Relaxed structures: Hg7S2Te5

Hydrostatic pressure was applied to Hg7S2Te5. The atoms and the lattice relaxed at each pressure.

Hg7S2Te5 (R3m), relaxed in BEEF-vdW (VASP):
{"group": "R3m", "cell": {"a": 4.64, "c": 79.423}, "sites": [["Hg", "3a", 0, 0, 0.0726], ["Hg", "3a", 0, 0, 0.2145], ["Hg", "3a", 0, 0, 0.3562], ["Hg", "3a", 0, 0, 0.4977], ["Hg", "3a", 0, 0, 0.6477], ["Hg", "3a", 0, 0, 0.7809], ["Hg", "3a", 0, 0, 0.9312], ["S", "3a", 0, 0, 0.1056], ["S", "3a", 0, 0, 0.6806], ["Te", "3a", 0, 0, 0.2508], ["Te", "3a", 0, 0, 0.3927], ["Te", "3a", 0, 0, 0.5342], ["Te", "3a", 0, 0, 0.8177], ["Te", "3a", 0, 0, 0.9675]]}

Hg7S2Te5 (R3m), at 0.5 GPa, relaxed in r2SCAN (VASP):
{"group": "R3m", "cell": {"a": 4.511, "c": 77.314}, "sites": [["Hg", "3a", 0, 0, 0.0688], ["Hg", "3a", 0, 0, 0.2192], ["Hg", "3a", 0, 0, 0.3522], ["Hg", "3a", 0, 0, 0.5023], ["Hg", "3a", 0, 0, 0.6439], ["Hg", "3a", 0, 0, 0.7855], ["Hg", "3a", 0, 0, 0.9273], ["S", "3a", 0, 0, 0.3192], ["S", "3a", 0, 0, 0.8942], ["Te", "3a", 0, 0, 0.0325], ["Te", "3a", 0, 0, 0.1824], ["Te", "3a", 0, 0, 0.4659], ["Te", "3a", 0, 0, 0.6074], ["Te", "3a", 0, 0, 0.7492]]}

Hg7S2Te5 (R3m), at 0.5 GPa, relaxed in PBEsol (VASP):
{"group": "R3m", "cell": {"a": 4.468, "c": 76.688}, "sites": [["Hg", "3a", 0, 0, 0.0688], ["Hg", "3a", 0, 0, 0.2193], ["Hg", "3a", 0, 0, 0.3521], ["Hg", "3a", 0, 0, 0.5023], ["Hg", "3a", 0, 0, 0.644], ["Hg", "3a", 0, 0, 0.7855], ["Hg", "3a", 0, 0, 0.9272], ["S", "3a", 0, 0, 0.3192], ["S", "3a", 0, 0, 0.8941], ["Te", "3a", 0, 0, 0.0325], ["Te", "3a", 0, 0, 0.1824], ["Te", "3a", 0, 0, 0.4659], ["Te", "3a", 0, 0, 0.6074], ["Te", "3a", 0, 0, 0.7492]]}

Hg7S2Te5 (R3m), at 0.5 GPa, relaxed in BEEF-vdW (VASP):
{"group": "R3m", "cell": {"a": 4.616, "c": 79.056}, "sites": [["Hg", "3a", 0, 0, 0.0687], ["Hg", "3a", 0, 0, 0.2192], ["Hg", "3a", 0, 0, 0.3522], ["Hg", "3a", 0, 0, 0.5023], ["Hg", "3a", 0, 0, 0.6439], ["Hg", "3a", 0, 0, 0.7855], ["Hg", "3a", 0, 0, 0.9274], ["S", "3a", 0, 0, 0.3193], ["S", "3a", 0, 0, 0.8943], ["Te", "3a", 0, 0, 0.0325], ["Te", "3a", 0, 0, 0.1824], ["Te", "3a", 0, 0, 0.4659], ["Te", "3a", 0, 0, 0.6073], ["Te", "3a", 0, 0, 0.7492]]}

Hg7S2Te5 (R3m), at 1 GPa, relaxed in r2SCAN (VASP):
{"group": "R3m", "cell": {"a": 4.494, "c": 77.052}, "sites": [["Hg", "3a", 0, 0, 0.0727], ["Hg", "3a", 0, 0, 0.2145], ["Hg", "3a", 0, 0, 0.356], ["Hg", "3a", 0, 0, 0.4977], ["Hg", "3a", 0, 0, 0.6478], ["Hg", "3a", 0, 0, 0.7807], ["Hg", "3a", 0, 0, 0.9313], ["S", "3a", 0, 0, 0.1058], ["S", "3a", 0, 0, 0.6808], ["Te", "3a", 0, 0, 0.2508], ["Te", "3a", 0, 0, 0.3926], ["Te", "3a", 0, 0, 0.5341], ["Te", "3a", 0, 0, 0.8175], ["Te", "3a", 0, 0, 0.9675]]}

Hg7S2Te5 (R3m), at 1 GPa, relaxed in PBEsol (VASP):
{"group": "R3m", "cell": {"a": 4.452, "c": 76.446}, "sites": [["Hg", "3a", 0, 0, 0.0728], ["Hg", "3a", 0, 0, 0.2145], ["Hg", "3a", 0, 0, 0.3559], ["Hg", "3a", 0, 0, 0.4977], ["Hg", "3a", 0, 0, 0.6479], ["Hg", "3a", 0, 0, 0.7806], ["Hg", "3a", 0, 0, 0.9313], ["S", "3a", 0, 0, 0.106], ["S", "3a", 0, 0, 0.6809], ["Te", "3a", 0, 0, 0.2508], ["Te", "3a", 0, 0, 0.3926], ["Te", "3a", 0, 0, 0.5341], ["Te", "3a", 0, 0, 0.8175], ["Te", "3a", 0, 0, 0.9675]]}

Hg7S2Te5 (R3m), at 1 GPa, relaxed in BEEF-vdW (VASP):
{"group": "R3m", "cell": {"a": 4.593, "c": 78.718}, "sites": [["Hg", "3a", 0, 0, 0.0687], ["Hg", "3a", 0, 0, 0.2192], ["Hg", "3a", 0, 0, 0.3522], ["Hg", "3a", 0, 0, 0.5023], ["Hg", "3a", 0, 0, 0.6439], ["Hg", "3a", 0, 0, 0.7855], ["Hg", "3a", 0, 0, 0.9273], ["S", "3a", 0, 0, 0.3192], ["S", "3a", 0, 0, 0.8942], ["Te", "3a", 0, 0, 0.0325], ["Te", "3a", 0, 0, 0.1825], ["Te", "3a", 0, 0, 0.4659], ["Te", "3a", 0, 0, 0.6074], ["Te", "3a", 0, 0, 0.7492]]}

Hg7S2Te5 (R3m), at 1.5 GPa, relaxed in r2SCAN (VASP):
{"group": "R3m", "cell": {"a": 4.478, "c": 76.805}, "sites": [["Hg", "3a", 0, 0, 0.0727], ["Hg", "3a", 0, 0, 0.2145], ["Hg", "3a", 0, 0, 0.356], ["Hg", "3a", 0, 0, 0.4977], ["Hg", "3a", 0, 0, 0.6478], ["Hg", "3a", 0, 0, 0.7807], ["Hg", "3a", 0, 0, 0.9313], ["S", "3a", 0, 0, 0.1058], ["S", "3a", 0, 0, 0.6809], ["Te", "3a", 0, 0, 0.2508], ["Te", "3a", 0, 0, 0.3926], ["Te", "3a", 0, 0, 0.5341], ["Te", "3a", 0, 0, 0.8175], ["Te", "3a", 0, 0, 0.9676]]}

Hg7S2Te5 (R3m), at 1.5 GPa, relaxed in PBEsol (VASP):
{"group": "R3m", "cell": {"a": 4.437, "c": 76.214}, "sites": [["Hg", "3a", 0, 0, 0.0728], ["Hg", "3a", 0, 0, 0.2145], ["Hg", "3a", 0, 0, 0.3559], ["Hg", "3a", 0, 0, 0.4977], ["Hg", "3a", 0, 0, 0.648], ["Hg", "3a", 0, 0, 0.7805], ["Hg", "3a", 0, 0, 0.9313], ["S", "3a", 0, 0, 0.106], ["S", "3a", 0, 0, 0.681], ["Te", "3a", 0, 0, 0.2508], ["Te", "3a", 0, 0, 0.3926], ["Te", "3a", 0, 0, 0.534], ["Te", "3a", 0, 0, 0.8174], ["Te", "3a", 0, 0, 0.9675]]}

Hg7S2Te5 (R3m), at 1.5 GPa, relaxed in BEEF-vdW (VASP):
{"group": "R3m", "cell": {"a": 4.572, "c": 78.403}, "sites": [["Hg", "3a", 0, 0, 0.0727], ["Hg", "3a", 0, 0, 0.2145], ["Hg", "3a", 0, 0, 0.356], ["Hg", "3a", 0, 0, 0.4977], ["Hg", "3a", 0, 0, 0.6479], ["Hg", "3a", 0, 0, 0.7807], ["Hg", "3a", 0, 0, 0.9313], ["S", "3a", 0, 0, 0.1058], ["S", "3a", 0, 0, 0.6809], ["Te", "3a", 0, 0, 0.2508], ["Te", "3a", 0, 0, 0.3926], ["Te", "3a", 0, 0, 0.5341], ["Te", "3a", 0, 0, 0.8175], ["Te", "3a", 0, 0, 0.9676]]}

Hg7S2Te5 (R3m), at 2 GPa, relaxed in r2SCAN (VASP):
{"group": "R3m", "cell": {"a": 4.463, "c": 76.575}, "sites": [["Hg", "3a", 0, 0, 0.0687], ["Hg", "3a", 0, 0, 0.2194], ["Hg", "3a", 0, 0, 0.3521], ["Hg", "3a", 0, 0, 0.5023], ["Hg", "3a", 0, 0, 0.6441], ["Hg", "3a", 0, 0, 0.7855], ["Hg", "3a", 0, 0, 0.9273], ["S", "3a", 0, 0, 0.319], ["S", "3a", 0, 0, 0.8941], ["Te", "3a", 0, 0, 0.0324], ["Te", "3a", 0, 0, 0.1826], ["Te", "3a", 0, 0, 0.4659], ["Te", "3a", 0, 0, 0.6074], ["Te", "3a", 0, 0, 0.7492]]}

Hg7S2Te5 (R3m), at 2 GPa, relaxed in PBEsol (VASP):
{"group": "R3m", "cell": {"a": 4.422, "c": 75.99}, "sites": [["Hg", "3a", 0, 0, 0.0686], ["Hg", "3a", 0, 0, 0.2196], ["Hg", "3a", 0, 0, 0.3519], ["Hg", "3a", 0, 0, 0.5024], ["Hg", "3a", 0, 0, 0.6442], ["Hg", "3a", 0, 0, 0.7855], ["Hg", "3a", 0, 0, 0.9272], ["S", "3a", 0, 0, 0.3189], ["S", "3a", 0, 0, 0.8939], ["Te", "3a", 0, 0, 0.0325], ["Te", "3a", 0, 0, 0.1827], ["Te", "3a", 0, 0, 0.466], ["Te", "3a", 0, 0, 0.6074], ["Te", "3a", 0, 0, 0.7492]]}

Hg7S2Te5 (R3m), at 2 GPa, relaxed in BEEF-vdW (VASP):
{"group": "R3m", "cell": {"a": 4.553, "c": 78.108}, "sites": [["Hg", "3a", 0, 0, 0.0686], ["Hg", "3a", 0, 0, 0.2194], ["Hg", "3a", 0, 0, 0.352], ["Hg", "3a", 0, 0, 0.5024], ["Hg", "3a", 0, 0, 0.644], ["Hg", "3a", 0, 0, 0.7855], ["Hg", "3a", 0, 0, 0.9273], ["S", "3a", 0, 0, 0.319], ["S", "3a", 0, 0, 0.8941], ["Te", "3a", 0, 0, 0.0324], ["Te", "3a", 0, 0, 0.1826], ["Te", "3a", 0, 0, 0.466], ["Te", "3a", 0, 0, 0.6074], ["Te", "3a", 0, 0, 0.7492]]}
